SrAl2SnO6 (Imm2)

This crystal was modelled from SrAl2TiO6 (Imm2; itself made from LaAlO3 by substitution) by replacing Ti by Sn.

The geometry is from PBE (GPAW, 800 eV cutoff) under symmetry constraints. Single-point runs followed with the hybrid HSEsol (VASP) and r2SCAN (VASP). Values from the machine-learned potential MACE-MPA-0 follow a separate relaxation.

Computing times, on virtual CPUs of a shared server
Method | k-points | One run
PBE (GPAW) | 6×6×6 | 4.5 min on 6 CPUs
r2SCAN (VASP) | 6×6×6 | not given
HSEsol (VASP) | 3×3×3 | not given
MACE-MPA-0 | n/a | 1.1 s on 1 CPU
One run is the wall time to compute the 10-atom cell from scratch, at fixed geometry with those k-points, plus any analysis of its bands, orbitals and charges, which differs between methods.

A machine-learned potential finds that this structure, once disturbed, distorts and gains at least 6 meV per atom.

data_SrAl2SnO6
_symmetry_space_group_name_H-M 'Imm2'
_symmetry_Int_Tables_number 44
_cell_length_a 5.478
_cell_length_b 7.576
_cell_length_c 5.227
_cell_angle_alpha 90
_cell_angle_beta 90
_cell_angle_gamma 90
loop_
_atom_site_label
_atom_site_fract_x
_atom_site_fract_y
_atom_site_fract_z
O1 0.2245 0.1942 0.2214
O2 0 0.5 0.4339
O3 0 0 0.6494
Al1 0 0.262 0.4975
Sn1 0 0 0.0435
Sr1 0.5 0 0.4925

Sr has 5 O at 2.31 to 2.54 Å; Al has 6 O at 1.83 to 2.14 Å; Sn has 5 O at 2.06 to 2.13 Å.

At 0 K, MACE-MPA-0 finds it unstable, with imaginary vibration at the zone centre (down to 111i cm⁻¹).

Property | PBE | HSEsol | MACE-MPA-0 | r2SCAN
Band gap (eV) | 1.32 | 2.71 | n/a | 1.77
Formation energy (eV/atom) | −2.441 | n/a | −2.617 | n/a
Volume per atom (Å³) | 10.85 | n/a | 10.90 | n/a

In PBE the gap is direct; the valence edge is mainly O p; the conduction edge is mainly Sn s, O p and O s.